Monoclinic Al2B3As2P3 from first principles

Al2B3As2P3 was modelled from Al2B3P5 (Cm; itself made from BP by substitution) by replacing 40% of the P by As in an ordered pattern.

How was it computed?
PBEsol: plane-wave DFT (GPAW), gave the structure
HSE06@PBE: hybrid DFT (GPAW), at the PBEsol geometry
PET-MAD-S 1.6+D3(BJ): machine-learned potential, relaxed for itself

Computing times, on virtual CPUs of a shared server
Method | k-points | One run
PBEsol (GPAW) | 7×7×7 | 2.9 min on 4 CPUs
HSE06@PBE (GPAW) | 4×4×4 | 11 min on 2 CPUs
PET-MAD-S 1.6+D3(BJ) | n/a | under 1 s on 1 CPU
One run is the wall time to compute the 10-atom cell from scratch, at fixed geometry with those k-points, plus any analysis of its bands, orbitals and charges, which differs between methods.

The formation energy's elemental references include orthorhombic P.

Where are the atoms?
The crystal is monoclinic (Cm). Its primitive cell in POSCAR format:
Al2B3As2P3
1.0
0 -3.4803 0
-5.9177 1.7401 -0.065
-1.6975 -1.7401 -7.5677
B Al As P
3 2 2 3
Direct
0.997 0.9972 0.0031
0.2062 0.7997 0.3873
0.7807 0.1851 0.6237
0.5923 0.4054 0.2208
0.4259 0.623 0.7712
0.307 0.1061 0.492
0.1463 0.331 0.0385
0.9664 0.5347 0.6019
0.5551 0.9758 0.8657
0.7731 0.792 0.2458

What does the calculation predict?
Method | Band gap (eV) | Formation energy (eV/atom) | Volume per atom (Å³) | Bulk modulus (GPa)
PBEsol | 0.16 | −0.162 | 15.55 | n/a
HSE06@PBE | 0.97 | n/a | n/a | n/a
PET-MAD-S 1.6+D3(BJ) | n/a | −0.250 | 15.34 | 107

What is known of its stability?
At 0 K, PET-MAD-S 1.6+D3(BJ) finds no imaginary vibration in a supercell of 80 atoms. Its PBEsol energy of mixing from Al2B3P5 and Al2B3As5 in the Cm structure is +16 meV/atom.